Relaxed structures: Mg2Zn2TeSe3

In Mg2Zn2TeSe3, every Zn atom was replaced by Be, Cd, Hg or Pb. Each began in the structure of Mg2Zn2TeSe3, and the atoms and the lattice relaxed within its symmetry.

Mg2Cd2TeSe3 (R3m), held on the lattice of Mg2Zn2TeSe3, relaxed in PBEsol:
{"group": "R3m", "cell": {"a": 4.157, "c": 41.264}, "sites": [["Cd", "3a", 0, 0, 0.0026], ["Cd", "3a", 0, 0, 0.4962], ["Mg", "3a", 0, 0, 0.2546], ["Mg", "3a", 0, 0, 0.748], ["Se", "3a", 0, 0, 0.0645], ["Se", "3a", 0, 0, 0.3145], ["Se", "3a", 0, 0, 0.8081], ["Te", "3a", 0, 0, 0.5615]]}
